Relaxed structures: ScCoBN

One point defect at a time was put into ScCoBN: N vacancy; Co-on-Sc antisite; O interstitial. The perfect cell has 32 atoms. Its lattice was held, and the atoms relaxed.

ScCoBN (P4/nmm), relaxed in PBEsol:
{"group": "P4/nmm", "origin": 2, "cell": {"a": 3.29, "c": 7.233}, "sites": [["B", "2c", 0.25, 0.25, 0.8399], ["Co", "2a", 0.25, 0.75, 0], ["N", "2c", 0.25, 0.25, 0.6355], ["Sc", "2c", 0.25, 0.25, 0.3423]]}

A neutral N vacancy in ScCoBN (P4/nmm), 32-atom cell, relaxed in PBEsol:
{"group": "I4mm", "cell": {"a": 6.579, "c": 14.465}, "sites": [["B", "2a", 0, 0, 0.4164], ["B", "2a", 0, 0, 0.9226], ["B", "4b", 0, 0.5, 0.42], ["B", "8c", 0.2486, 0.2486, 0.5804], ["Co", "8d", 0, 0.2479, 0.4975], ["Co", "8d", 0, 0.251, 0.001], ["N", "2a", 0, 0, 0.8189], ["N", "4b", 0, 0.5, 0.3181], ["N", "8c", 0.2485, 0.2485, 0.1833], ["Sc", "2a", 0, 0, 0.1605], ["Sc", "2a", 0, 0, 0.6703], ["Sc", "4b", 0, 0.5, 0.1721], ["Sc", "8c", 0.2437, 0.2437, 0.831]]}

A neutral Co-on-Sc antisite in ScCoBN (P4/nmm), 32-atom cell, spin-polarized, relaxed in PBEsol:
{"group": "I4mm", "cell": {"a": 6.579, "c": 14.465}, "sites": [["B", "2a", 0, 0, 0.4184], ["B", "2a", 0, 0, 0.9204], ["B", "4b", 0, 0.5, 0.4198], ["B", "8c", 0.2495, 0.2495, 0.0815], ["Co", "2a", 0, 0, 0.1676], ["Co", "8d", 0, 0.2493, 0.4997], ["Co", "8d", 0, 0.2503, 0.0011], ["N", "2a", 0, 0, 0.3161], ["N", "2a", 0, 0, 0.8187], ["N", "4b", 0, 0.5, 0.3176], ["N", "8c", 0.2444, 0.2444, 0.6822], ["Sc", "2a", 0, 0, 0.6728], ["Sc", "4b", 0, 0.5, 0.1714], ["Sc", "8c", 0.2478, 0.2478, 0.3275]]}

A neutral O interstitial in ScCoBN (P4/nmm), 32-atom cell, relaxed in PBEsol:
33
Lattice="0 6.5791 0 -6.5791 0 0 3.2895 3.2895 7.2326" pbc="T T T"
Co -1.651 1.677 0.041
Co -6.558 6.564 0.001
Co -3.335 6.559 0.047
B -3.295 1.624 1.127
B 0.001 1.624 1.127
B -3.297 4.902 1.139
B -0.002 4.912 1.117
Sc -4.951 3.271 2.163
Sc -1.643 6.552 2.4
Sc -1.654 3.245 2.458
Sc -4.914 6.542 2.451
N -3.207 1.533 2.581
N -0.013 1.625 2.596
N -3.328 4.863 2.618
N -0.002 4.901 2.596
O -4.63 2.699 4.074
N -1.664 6.555 4.542
N -1.667 3.264 4.569
N 1.645 6.543 4.564
Sc -3.348 4.88 4.743
Sc -0.116 5.045 4.714
Sc 0.089 8.284 4.71
Sc -3.147 8.077 4.756
N 1.337 3.622 4.93
B -1.659 3.277 6.043
B -1.641 6.555 6.034
B 1.636 6.574 6.036
B 1.624 3.309 6.32
Co -1.651 4.923 7.188
Co -3.291 6.561 7.18
Co -0.009 6.565 7.185
Co -1.646 8.203 7.179
Co 1.636 8.186 7.231
